Crystal record: LuPtBi (P-43m)

LuPtBi was derived from GdPtBi (F-43m) by replacing Gd by Lu, then rearranging the Lu and Bi atoms into a pattern of space group P-43m.

PBEsol: plane-wave DFT (GPAW), gave the structure
PET-OMAD-S: machine-learned potential, relaxed for itself

Computing times, on virtual CPUs of a shared server
Method | k-points | One run
PBEsol (GPAW) | 5×5×5 | 2.9 min on 8 CPUs
r2SCAN (VASP) | 5×5×5 | not given
PET-OMAD-S | n/a | under 1 s on 1 CPU
One run is the wall time to compute the 12-atom cell from scratch, at fixed geometry with those k-points, plus any analysis of its bands, orbitals and charges, which differs between methods.

The density of states is a broadened average over interpolated bands, and can be 20% or more from the value at the Fermi level itself. The orbitals' densities at the program's own Fermi level add up to more than the PBEsol density of states. Two such values in three are over 10% too low, and some by half.

Property | PBEsol | PET-OMAD-S
Formation energy (eV/atom) | −0.732 | −0.761
Volume per atom (Å³) | 24.90 | 24.88
Bulk modulus (GPa) | n/a | 87
Density of states within 0.4 eV of E_F (states/eV per atom) | 0.56 | n/a

It has no band gap in PBEsol.

A sample of this composition has been made, with a cell that fits F-43m (Zhang et al., 2016).

At 0 K, PET-OMAD-S finds no imaginary vibration at the zone centre. In PBEsol another ordering, of space group F-43m, lies 251 meV/atom lower.

The crystal is cubic (P-43m). Its primitive cell in extended XYZ format, in Å:
12
Lattice="0 -6.6858 0 0 0 6.6858 -6.6858 0 0" pbc="T T T"
Lu -3.343 -3.343 3.343
Lu 0 -3.343 0
Lu 0 0 3.343
Lu 0 -3.343 3.343
Bi -3.343 0 0
Bi 0 0 0
Bi -3.343 0 3.343
Bi -3.343 -3.343 0
Pt -1.587 -1.756 4.93
Pt -5.099 -1.756 1.756
Pt -5.099 -4.93 4.93
Pt -1.587 -4.93 1.756